Relaxed structures: RbKHgTe

In RbKHgTe, one K atom in 8 was replaced by Li or Sr. All runs used one cell of 32 atoms, in which the atoms and the lattice relaxed.

RbKHgTe (F-43m), relaxed in BLYP+D3 (SIESTA):
{"group": "F-43m", "cell": {"a": 8.581}, "sites": [["Hg", "4d", 0.25, 0.25, 0.75], ["K", "4b", 0, 0, 0.5], ["Rb", "4a", 0, 0, 0], ["Te", "4c", 0.25, 0.25, 0.25]]}

Li substituting for K in RbKHgTe (F-43m), 1 in 8, relaxed in r2SCAN (our DFT code):
32
Lattice="0.0002 8.3061 8.3066 8.5622 -0.254 8.5608 8.3082 8.3061 0.0002" pbc="T T T"
Te 2.303 2.29 2.296
Te 6.019 6.006 2.292
Li 3.747 4.56 3.739
K 8.415 8.199 4.248
Rb 4.367 0.038 4.36
Rb 8.263 3.939 4.36
Te 2.303 6.003 6.009
Hg 6.129 6.198 6.122
Hg 10.422 10.488 6.117
Te 10.58 6.031 6.284
Te 6.35 10.26 6.344
Te 6.727 1.577 6.721
Rb 4.368 3.939 8.26
K 4.257 8.197 8.408
Rb 8.441 8.176 8.43
K 8.414 12.357 8.406
K 8.532 4.06 8.523
K 12.554 8.081 8.524
Rb 8.557 16.37 8.542
Hg 14.799 10.121 10.411
Hg 6.128 10.484 10.409
Te 6.296 6.034 10.57
Hg 10.611 6 10.605
Te 10.581 10.321 10.574
Hg 10.705 14.209 10.702
K 8.532 8.082 12.545
Rb 12.703 8.211 12.693
K 12.751 12.175 12.737
Rb 16.709 12.217 12.695
Hg 10.421 10.129 14.783
Hg 14.801 14.501 14.792
Rb 12.704 12.218 16.7

Li substituting for K in RbKHgTe (F-43m), 1 in 8, relaxed in r2SCAN+D3(BJ) (our DFT code):
32
Lattice="0.0003 8.2193 8.2195 8.4451 -0.2252 8.445 8.221 8.2204 -0.0009" pbc="T T T"
Te 2.264 2.269 2.255
Te 5.95 5.957 2.255
Li 3.726 4.496 3.717
K 8.319 8.122 4.173
Rb 4.302 0.055 4.294
Rb 8.164 3.918 4.294
Te 2.264 5.958 5.944
Hg 6.077 6.145 6.069
Hg 10.297 10.365 6.067
Te 10.45 5.991 6.19
Te 6.286 10.154 6.277
Te 6.625 1.595 6.616
Rb 4.303 3.918 8.156
K 4.18 8.121 8.31
Rb 8.346 8.094 8.337
K 8.318 12.259 8.31
K 8.421 4.043 8.413
K 12.397 8.019 8.413
Rb 8.465 16.196 8.454
Hg 14.621 10.038 10.282
Hg 6.076 10.363 10.288
Te 6.2 5.99 10.441
Te 10.451 10.242 10.44
Hg 10.488 5.949 10.482
Hg 10.585 14.072 10.578
K 8.421 8.019 12.388
Rb 12.541 8.157 12.533
Rb 16.504 12.119 12.533
K 12.607 12.053 12.598
Hg 10.289 10.039 14.614
Hg 14.621 14.37 14.613
Rb 12.542 12.118 16.494

Sr substituting for K in RbKHgTe (F-43m), 1 in 8, spin-polarized, relaxed in r2SCAN (our DFT code):
{"group": "F-43m", "cell": {"a": 16.951}, "sites": [["Hg", "16e", 0.1253, 0.1253, 0.1253], ["Hg", "16e", 0.1278, 0.1278, 0.6278], ["K", "4c", 0.25, 0.25, 0.25], ["K", "24f", 0, 0, 0.2533], ["Rb", "4a", 0, 0, 0], ["Rb", "4b", 0, 0, 0.5], ["Rb", "24g", 0.004, 0.25, 0.25], ["Sr", "4d", 0.25, 0.25, 0.75], ["Te", "16e", 0.1258, 0.1258, 0.3742], ["Te", "16e", 0.1328, 0.1328, 0.8672]]}

Sr substituting for K in RbKHgTe (F-43m), 1 in 8, spin-polarized, relaxed in PBEsol (our DFT code):
{"group": "F-43m", "cell": {"a": 16.674}, "sites": [["Hg", "16e", 0.1259, 0.1259, 0.1259], ["Hg", "16e", 0.129, 0.129, 0.629], ["K", "4c", 0.25, 0.25, 0.25], ["K", "24f", 0, 0, 0.2529], ["Rb", "4a", 0, 0, 0], ["Rb", "4b", 0, 0, 0.5], ["Rb", "24g", 0.0039, 0.25, 0.25], ["Sr", "4d", 0.25, 0.25, 0.75], ["Te", "16e", 0.1258, 0.1258, 0.3742], ["Te", "16e", 0.1325, 0.1325, 0.8675]]}

Sr substituting for K in RbKHgTe (F-43m), 1 in 8, spin-polarized, relaxed in r2SCAN+D3(BJ) (our DFT code) (doubtful):
{"group": "F-43m", "cell": {"a": 16.745}, "sites": [["Hg", "16e", 0.1252, 0.1252, 0.1252], ["Hg", "16e", 0.1273, 0.1273, 0.6273], ["K", "4c", 0.25, 0.25, 0.25], ["K", "24f", 0, 0, 0.2524], ["Rb", "4a", 0, 0, 0], ["Rb", "4b", 0, 0, 0.5], ["Rb", "24g", 0.0039, 0.25, 0.25], ["Sr", "4d", 0.25, 0.25, 0.75], ["Te", "16e", 0.1256, 0.1256, 0.3744], ["Te", "16e", 0.132, 0.132, 0.868]]}

Sr substituting for K in RbKHgTe (F-43m), 1 in 8, spin-polarized, relaxed in BLYP+D3 (SIESTA) (doubtful):
{"group": "F-43m", "cell": {"a": 17.192}, "sites": [["Hg", "16e", 0.1221, 0.1221, 0.1221], ["Hg", "16e", 0.1275, 0.1275, 0.6275], ["K", "4c", 0.25, 0.25, 0.25], ["K", "24f", 0, 0, 0.2559], ["Rb", "4a", 0, 0, 0], ["Rb", "4b", 0, 0, 0.5], ["Rb", "24g", 0.0067, 0.25, 0.25], ["Sr", "4d", 0.25, 0.25, 0.75], ["Te", "16e", 0.1253, 0.1253, 0.3747], ["Te", "16e", 0.1332, 0.1332, 0.8668]]}
